Relaxed structures: InAlN2

In InAlN2, every Al atom was replaced by Sc or Ga. Each began in the structure of InAlN2, and the atoms and the lattice relaxed within its symmetry.

InScN2 (R3m), held on the lattice of InAlN2, relaxed in PBEsol (VASP):
{"group": "R3m", "cell": {"a": 3.301, "c": 16.393}, "sites": [["In", "3a", 0, 0, 0.9982], ["N", "3a", 0, 0, 0.3791], ["N", "3a", 0, 0, 0.8721], ["Sc", "3a", 0, 0, 0.5006]]}

InScN2 (R3m), held on the lattice of InAlN2, relaxed in LDA (CP2K):
{"group": "R3m", "cell": {"a": 3.28, "c": 16.294}, "sites": [["In", "3a", 0, 0, 0.0019], ["N", "3a", 0, 0, 0.1284], ["N", "3a", 0, 0, 0.6205], ["Sc", "3a", 0, 0, 0.4992]]}
